Orthorhombic TaMo2N3 from first principles

This crystal was derived from TaNb2N3 (Amm2; itself made from NbN by substitution) by replacing Nb by Mo.

How was it computed?
Structure relaxed by PBEsol in our DFT code. Relaxed separately: the hybrid HSE06 (our DFT code).

Computing times, on virtual CPUs of a shared Intel Xeon server
Method | k-points | One run
PBEsol (our DFT code) | 14×13×13 | 2.8 min on 1 CPU
r2SCAN (our DFT code) | 14×13×13 | 1.9 min on 2 CPUs
HSE12s (our DFT code) | 11×11×11 | 1.8 min on 8 CPUs
HSE06 (our DFT code) | 11×11×11 | 2 min on 8 CPUs
One run is the wall time to compute the 6-atom cell from scratch, at fixed geometry with those k-points, plus any analysis of its bands, orbitals and charges, which differs between methods.

The plasma energy is the unscreened one, from the bands' slopes on the Fermi surface, which was sampled on a fine grid of its own, and not on the k-mesh. It is not the plasmon's energy, which is shifted by transitions between bands. Among metals that have been measured, Drude fits to optical data mostly come within 10% of such values for simple and noble metals. They are up to about 40% lower for transition metals and their compounds, and lower still for strongly correlated ones. The mean over directions is a root mean square. Spin-orbit coupling can matter with Ta: in tests on metals with 5d elements, it lowered the plasma energy by 5% typically and 17% at most. The resistivity is only the part that phonons cause in a perfect, ordered crystal, by the Boltzmann equation with harmonic phonons and no thermal expansion. In tests, half of 74 compounds measured 1.1 to 2 times r2SCAN's value, or 1.2 to 2.1 times PBEsol's, in part from their defects. A quarter measured more, carbides often several times as much, and a few about a third less than was computed. Spin-orbit coupling is left out, and can matter with Ta: in tests with Ta, W, Re, Ir and Pt, leaving it out put the resistivity 4 to 36% low. With a mean free path under about 3 nm a real metal's resistivity begins to saturate. That is left out, and may be why PBEsol puts titanium's and vanadium's about 25% high. The mean over directions is the inverse of the mean conductivity, and is near a polycrystal's value. HSE06 tends to make a metal's bands too wide and its moments too large, so a GGA is often nearer to measurement.

Where are the atoms?
data_TaMo2N3
_symmetry_space_group_name_H-M 'Amm2'
_symmetry_Int_Tables_number 38
_cell_length_a 2.842
_cell_length_b 2.871
_cell_length_c 14.928
_cell_angle_alpha 90
_cell_angle_beta 90
_cell_angle_gamma 90
loop_
_atom_site_label
_atom_site_fract_x
_atom_site_fract_y
_atom_site_fract_z
N1 0 0 0.8886
N2 0 0 0.2227
N3 0 0 0.5565
Mo1 0.5 0 0.4417
Mo2 0.5 0 0.7788
Ta1 0.5 0 0.1117

What is known of its stability?
At 0 K, PBEsol finds no imaginary vibration in a supercell of 750 atoms, though r2SCAN in our DFT code finds an imaginary vibration in a supercell of 750 atoms, which may only come from too few k-points.

What does the calculation predict?
Property | PBEsol | HSE06
Formation energy (eV/atom) | −0.774 | −0.586
Volume per atom (Å³) | 10.15 | 10.13
Resistivity from phonons at 300 K (mean over directions), in μΩ cm | 36.9 | n/a
Drude plasma energy (mean over directions), in eV | 5.31 | n/a

It has no band gap in PBEsol, and the states at the Fermi level are mainly Mo d. It has none in HSE12s or HSE06 either. VdW-DF2 in the program VASP disagrees on the volume per atom, giving 11.18 Å³.